Relaxed structures: Ga4Al4Te3Se5

In Ga4Al4Te3Se5, one Se atom in 20 (site 2 of 5) was replaced by P, Cl or Sb. All runs used one cell of 64 atoms, in which the atoms and the lattice relaxed.

P substituting for Se (site 2 of 5) in Ga4Al4Te3Se5 (P3m1), 1 in 20, spin-polarized, relaxed in r2SCAN+D3(BJ):
{"group": "P3m1", "cell": {"a": 7.764, "c": 32.768}, "sites": [["Al", "1a", 0, 0, 0.5383], ["Al", "1b", "1/3", "2/3", 0.7123], ["Al", "1b", "1/3", "2/3", 0.7905], ["Al", "1c", "2/3", "1/3", 0.2086], ["Al", "3d", 0.1667, 0.3333, 0.2086], ["Al", "3d", 0.3206, 0.1603, 0.7112], ["Al", "3d", 0.3325, 0.1663, 0.7901], ["Al", "3d", 0.5007, 0.0013, 0.5384], ["Ga", "1a", 0, 0, 0.0292], ["Ga", "1a", 0, 0, 0.4625], ["Ga", "1a", 0, 0, 0.9552], ["Ga", "1c", "2/3", "1/3", 0.2839], ["Ga", "3d", 0, 0.5, 0.9552], ["Ga", "3d", 0, 0.5, 0.0293], ["Ga", "3d", 0.1667, 0.3333, 0.2839], ["Ga", "3d", 0.5004, 0.0007, 0.4626], ["P", "1a", 0, 0, 0.6828], ["Se", "1a", 0, 0, 0.176], ["Se", "1a", 0, 0, 0.8233], ["Se", "1b", "1/3", "2/3", 0.4289], ["Se", "1c", "2/3", "1/3", 0.9219], ["Se", "3d", 0.1667, 0.3334, 0.9218], ["Se", "3d", 0.3333, 0.1667, 0.4285], ["Se", "3d", 0.5, 0, 0.176], ["Se", "3d", 0.5002, 0.0005, 0.8229], ["Se", "3d", 0.5004, 0.0009, 0.6813], ["Te", "1a", 0, 0, 0.3248], ["Te", "1b", "1/3", "2/3", 0.5788], ["Te", "1c", "2/3", "1/3", 0.07], ["Te", "3d", 0.0001, 0.5, 0.3248], ["Te", "3d", 0.1666, 0.3333, 0.07], ["Te", "3d", 0.3325, 0.1662, 0.5794]]}

P substituting for Se (site 2 of 5) in Ga4Al4Te3Se5 (P3m1), 1 in 20, spin-polarized, relaxed in rVV10:
{"group": "P3m1", "cell": {"a": 7.922, "c": 32.646}, "sites": [["Al", "1a", 0, 0, 0.5389], ["Al", "1b", "1/3", "2/3", 0.7122], ["Al", "1b", "1/3", "2/3", 0.7913], ["Al", "1c", "2/3", "1/3", 0.2082], ["Al", "3d", 0.1667, 0.3333, 0.2081], ["Al", "3d", 0.316, 0.158, 0.711], ["Al", "3d", 0.3322, 0.1661, 0.7905], ["Al", "3d", 0.5007, 0.0013, 0.539], ["Ga", "1a", 0, 0, 0.0299], ["Ga", "1a", 0, 0, 0.4618], ["Ga", "1a", 0, 0, 0.9541], ["Ga", "1c", "2/3", "1/3", 0.2848], ["Ga", "3d", 0, 0.5, 0.03], ["Ga", "3d", 0, 0.5, 0.9542], ["Ga", "3d", 0.1667, 0.3333, 0.2848], ["Ga", "3d", 0.5003, 0.0006, 0.4618], ["P", "1a", 0, 0, 0.6807], ["Se", "1a", 0, 0, 0.1749], ["Se", "1a", 0, 0, 0.8248], ["Se", "1b", "1/3", "2/3", 0.4269], ["Se", "1c", "2/3", "1/3", 0.9197], ["Se", "3d", 0.1668, 0.3335, 0.9197], ["Se", "3d", 0.3333, 0.1666, 0.4266], ["Se", "3d", 0.5, 0, 0.1749], ["Se", "3d", 0.5003, 0.0007, 0.8242], ["Se", "3d", 0.5005, 0.001, 0.6809], ["Te", "1a", 0, 0, 0.3266], ["Te", "1b", "1/3", "2/3", 0.5797], ["Te", "1c", "2/3", "1/3", 0.0718], ["Te", "3d", 0.0001, 0.5, 0.3267], ["Te", "3d", 0.1666, 0.3333, 0.0718], ["Te", "3d", 0.3325, 0.1663, 0.5804]]}

Cl substituting for Se (site 2 of 5) in Ga4Al4Te3Se5 (P3m1), 1 in 20, spin-polarized, relaxed in r2SCAN+D3(BJ):
{"group": "P3m1", "cell": {"a": 7.75, "c": 33.157}, "sites": [["Al", "1a", 0, 0, 0.5354], ["Al", "1b", "1/3", "2/3", 0.7141], ["Al", "1b", "1/3", "2/3", 0.7919], ["Al", "1c", "2/3", "1/3", 0.2081], ["Al", "3d", 0.1667, 0.3333, 0.2081], ["Al", "3d", 0.3391, 0.1695, 0.7924], ["Al", "3d", 0.3854, 0.1927, 0.7168], ["Al", "3d", 0.5006, 0.0012, 0.5356], ["Cl", "1a", 0, 0, 0.6921], ["Ga", "1a", 0, 0, 0.0301], ["Ga", "1a", 0, 0, 0.4605], ["Ga", "1a", 0, 0, 0.957], ["Ga", "1c", "2/3", "1/3", 0.2825], ["Ga", "3d", 0, 0.5, 0.03], ["Ga", "3d", 0.0002, 0.5001, 0.9569], ["Ga", "3d", 0.1667, 0.3333, 0.2825], ["Ga", "3d", 0.5003, 0.0007, 0.4607], ["Se", "1a", 0, 0, 0.1757], ["Se", "1a", 0, 0, 0.8225], ["Se", "1b", "1/3", "2/3", 0.4273], ["Se", "1c", "2/3", "1/3", 0.9237], ["Se", "3d", 0.0025, 0.5012, 0.825], ["Se", "3d", 0.006, 0.503, 0.679], ["Se", "3d", 0.1666, 0.3331, 0.9237], ["Se", "3d", 0.3334, 0.1667, 0.427], ["Se", "3d", 0.5, 0, 0.1757], ["Te", "1a", 0, 0, 0.3231], ["Te", "1b", "1/3", "2/3", 0.5758], ["Te", "1c", "2/3", "1/3", 0.0704], ["Te", "3d", 0, 0.5, 0.3231], ["Te", "3d", 0.1667, 0.3334, 0.0704], ["Te", "3d", 0.3325, 0.1663, 0.5764]]}

Cl substituting for Se (site 2 of 5) in Ga4Al4Te3Se5 (P3m1), 1 in 20, spin-polarized, relaxed in rVV10:
{"group": "P3m1", "cell": {"a": 7.92, "c": 32.942}, "sites": [["Al", "1a", 0, 0, 0.5362], ["Al", "1b", "1/3", "2/3", 0.7136], ["Al", "1b", "1/3", "2/3", 0.7923], ["Al", "1c", "2/3", "1/3", 0.2077], ["Al", "3d", 0.1667, 0.3333, 0.2077], ["Al", "3d", 0.3395, 0.1697, 0.7929], ["Al", "3d", 0.3746, 0.1873, 0.7159], ["Al", "3d", 0.5006, 0.0012, 0.5365], ["Cl", "1a", 0, 0, 0.6901], ["Ga", "1a", 0, 0, 0.0307], ["Ga", "1a", 0, 0, 0.4599], ["Ga", "1a", 0, 0, 0.9556], ["Ga", "1c", "2/3", "1/3", 0.2837], ["Ga", "3d", 0.0001, 0.5001, 0.0306], ["Ga", "3d", 0.0003, 0.5001, 0.9555], ["Ga", "3d", 0.1667, 0.3333, 0.2836], ["Ga", "3d", 0.5003, 0.0007, 0.4602], ["Se", "1a", 0, 0, 0.1746], ["Se", "1a", 0, 0, 0.8235], ["Se", "1b", "1/3", "2/3", 0.4257], ["Se", "1c", "2/3", "1/3", 0.9213], ["Se", "3d", 0.0025, 0.5013, 0.8259], ["Se", "3d", 0.0037, 0.5019, 0.6783], ["Se", "3d", 0.1665, 0.3331, 0.9212], ["Se", "3d", 0.3335, 0.1667, 0.4253], ["Se", "3d", 0.5, 0.0001, 0.1747], ["Te", "1a", 0, 0, 0.3252], ["Te", "1b", "1/3", "2/3", 0.5772], ["Te", "1c", "2/3", "1/3", 0.072], ["Te", "3d", 0.0001, 0.5001, 0.3252], ["Te", "3d", 0.1667, 0.3334, 0.0721], ["Te", "3d", 0.3323, 0.1661, 0.5779]]}

Sb substituting for Se (site 2 of 5) in Ga4Al4Te3Se5 (P3m1), 1 in 20, spin-polarized, relaxed in r2SCAN+D3(BJ):
{"group": "P3m1", "cell": {"a": 7.795, "c": 32.89}, "sites": [["Al", "1a", 0, 0, 0.5368], ["Al", "1b", "1/3", "2/3", 0.7138], ["Al", "1b", "1/3", "2/3", 0.7918], ["Al", "1c", "2/3", "1/3", 0.2083], ["Al", "3d", 0.1667, 0.3335, 0.2083], ["Al", "3d", 0.3359, 0.1679, 0.7917], ["Al", "3d", 0.3426, 0.1713, 0.7133], ["Al", "3d", 0.5001, 0.0003, 0.5369], ["Ga", "1a", 0, 0, 0.0301], ["Ga", "1a", 0, 0, 0.4613], ["Ga", "1a", 0, 0, 0.9563], ["Ga", "1c", "2/3", "1/3", 0.2834], ["Ga", "3d", 0.0001, 0.5, 0.9563], ["Ga", "3d", 0.0001, 0.5, 0.0301], ["Ga", "3d", 0.1668, 0.3335, 0.2833], ["Ga", "3d", 0.5002, 0.0003, 0.4613], ["Sb", "1a", 0, 0, 0.6775], ["Se", "1a", 0, 0, 0.1761], ["Se", "1a", 0, 0, 0.8231], ["Se", "1b", "1/3", "2/3", 0.4279], ["Se", "1c", "2/3", "1/3", 0.9232], ["Se", "3d", 0, 0.5, 0.6817], ["Se", "3d", 0.0009, 0.5004, 0.8245], ["Se", "3d", 0.1666, 0.3333, 0.9232], ["Se", "3d", 0.3333, 0.1667, 0.4277], ["Se", "3d", 0.5, 0.0001, 0.176], ["Te", "1a", 0, 0, 0.3239], ["Te", "1b", "1/3", "2/3", 0.5774], ["Te", "1c", "2/3", "1/3", 0.0704], ["Te", "3d", 0, 0.5, 0.324], ["Te", "3d", "1/6", "1/3", 0.0705], ["Te", "3d", 0.333, 0.1665, 0.5775]]}

Sb substituting for Se (site 2 of 5) in Ga4Al4Te3Se5 (P3m1), 1 in 20, spin-polarized, relaxed in rVV10:
{"group": "P3m1", "cell": {"a": 7.957, "c": 32.748}, "sites": [["Al", "1a", 0, 0, 0.5371], ["Al", "1b", "1/3", "2/3", 0.7142], ["Al", "1b", "1/3", "2/3", 0.7931], ["Al", "1c", "2/3", "1/3", 0.2078], ["Al", "3d", 0.0001, 0.5, 0.537], ["Al", "3d", 0.1667, 0.3333, 0.2078], ["Al", "3d", 0.3347, 0.1673, 0.7926], ["Al", "3d", 0.3357, 0.1679, 0.7134], ["Ga", "1a", 0, 0, 0.0308], ["Ga", "1a", 0, 0, 0.4603], ["Ga", "1a", 0, 0, 0.9552], ["Ga", "1c", "2/3", "1/3", 0.2842], ["Ga", "3d", 0.0001, 0.5, 0.0308], ["Ga", "3d", 0.0001, 0.5, 0.9552], ["Ga", "3d", 0.0001, 0.5001, 0.4601], ["Ga", "3d", 0.1667, 0.3333, 0.2842], ["Sb", "1a", 0, 0, 0.6745], ["Se", "1a", 0, 0, 0.1749], ["Se", "1a", 0, 0, 0.8253], ["Se", "1b", "1/3", "2/3", 0.4253], ["Se", "1c", "2/3", "1/3", 0.9211], ["Se", "3d", 0.0006, 0.5003, 0.8262], ["Se", "3d", 0.1667, 0.3334, 0.9211], ["Se", "3d", 0.3333, 0.1666, 0.4254], ["Se", "3d", 0.5, 0, 0.1749], ["Se", "3d", 0.5004, 0.0009, 0.6821], ["Te", "1a", 0, 0, 0.3257], ["Te", "1b", "1/3", "2/3", 0.5782], ["Te", "1c", "2/3", "1/3", 0.0722], ["Te", "3d", 0.0001, 0.5, 0.3257], ["Te", "3d", 0.1666, 0.3333, 0.0722], ["Te", "3d", 0.3336, 0.1668, 0.578]]}
